Cd4HgSe5 (I-4m2)

This crystal was built from Cd4ZnSe5 (I-4m2; itself made from MgHg4Te5 by substitution) by replacing Zn by Hg.

r2SCAN: meta-GGA DFT (VASP), gave the structure
HSE06: hybrid DFT (VASP), at the r2SCAN geometry
PBEsol: plane-wave DFT (VASP), relaxed for itself
PET-MAD-S 1.6: machine-learned potential, relaxed for itself

Computing times, on virtual CPUs of a shared Intel Xeon server
Method | k-points | One run
r2SCAN (VASP) | 6×6×6 | 4.1 min on 4 CPUs
PBEsol (VASP) | 6×6×6 | 3 min on 1 CPU
rSCAN (VASP) | 6×6×6 | 4.2 min on 12 CPUs
HSE06 (VASP) | 3×3×3 | 2.6 min on 12 CPUs
PET-MAD-S 1.6 | n/a | under 1 s on 1 CPU
One run is the wall time to compute the 10-atom cell from scratch, at fixed geometry with those k-points, plus any analysis of its bands, orbitals and charges, which differs between methods.

Spin-orbit coupling is left out of the properties listed below, though the crystal holds Hg.

Property | Method and value
Band gap (eV) | r2SCAN gives 0.62, HSE06 gives 1.11, PBEsol gives 0.13
Formation energy (eV/atom) | r2SCAN gives −0.648, PBEsol gives −0.485, PET-MAD-S 1.6 gives −0.662
Volume per atom (Å³) | r2SCAN gives 29.07, PBEsol gives 28.40, PET-MAD-S 1.6 gives 29.04
Bulk modulus (GPa) | PBEsol gives 52, PET-MAD-S 1.6 gives 48
Harmonic-mean electron mass (m_e) | r2SCAN gives 0.064
Harmonic-mean hole mass (m_e) | r2SCAN gives 0.17

In r2SCAN the gap is direct; the valence edge is mainly Se p; the conduction edge is mainly Cd s and Se s.

At 0 K, PBEsol finds no imaginary vibration at the zone centre.

The crystal is tetragonal (I-4m2). Its primitive cell in extended XYZ format, in Å:
10
Lattice="0 -4.3527 0 0 0 4.3527 -15.3419 -2.1764 -2.1764" pbc="T T T"
Hg 0 -2.176 2.176
Se -7.671 -2.176 0
Se -10.728 -4.353 2.176
Se -13.781 -2.176 0
Se -1.561 -2.176 0
Se -4.614 -4.353 2.176
Cd -3.085 -4.353 0
Cd -6.142 -2.176 2.176
Cd -9.199 -4.353 0
Cd -12.257 -2.176 2.176

Cd has 4 Se at 2.66 Å; Hg has 4 Se at 2.68 Å.